Relaxed structures: GeS2

In GeS2, every Ge atom was replaced by Si or Sn. Each began in the structure of GeS2, and the atoms and the lattice relaxed within its symmetry.

GeS2 (P42/nmc), relaxed in r2SCAN+rVV10 (VASP):
{"group": "P4_2/nmc", "origin": 2, "cell": {"a": 3.475, "c": 10.997}, "sites": [["Ge", "2a", 0.25, 0.75, 0.25], ["S", "4d", 0.25, 0.25, 0.378]]}

SiS2 (P42/nmc), relaxed in r2SCAN+rVV10 (VASP):
{"group": "P4_2/nmc", "origin": 2, "cell": {"a": 3.36, "c": 11.051}, "sites": [["S", "4d", 0.25, 0.25, 0.3711], ["Si", "2a", 0.25, 0.75, 0.25]]}

SnS2 (P42/nmc), relaxed in rev-vdW-DF2 (VASP):
{"group": "P4_2/nmc", "origin": 2, "cell": {"a": 3.784, "c": 10.79}, "sites": [["S", "4d", 0.25, 0.25, 0.3926], ["Sn", "2a", 0.25, 0.75, 0.25]]}

SiS2 (P42/nmc), held on the lattice of GeS2, relaxed in r2SCAN+D3(BJ) (VASP):
{"group": "P4_2/nmc", "origin": 2, "cell": {"a": 3.472, "c": 11.0}, "sites": [["S", "4d", 0.25, 0.25, 0.3687], ["Si", "2a", 0.25, 0.75, 0.25]]}

SiS2 (P42/nmc), held on the lattice of GeS2, relaxed in rev-vdW-DF2 (VASP):
{"group": "P4_2/nmc", "origin": 2, "cell": {"a": 3.499, "c": 10.865}, "sites": [["S", "4d", 0.25, 0.25, 0.3719], ["Si", "2a", 0.25, 0.75, 0.25]]}
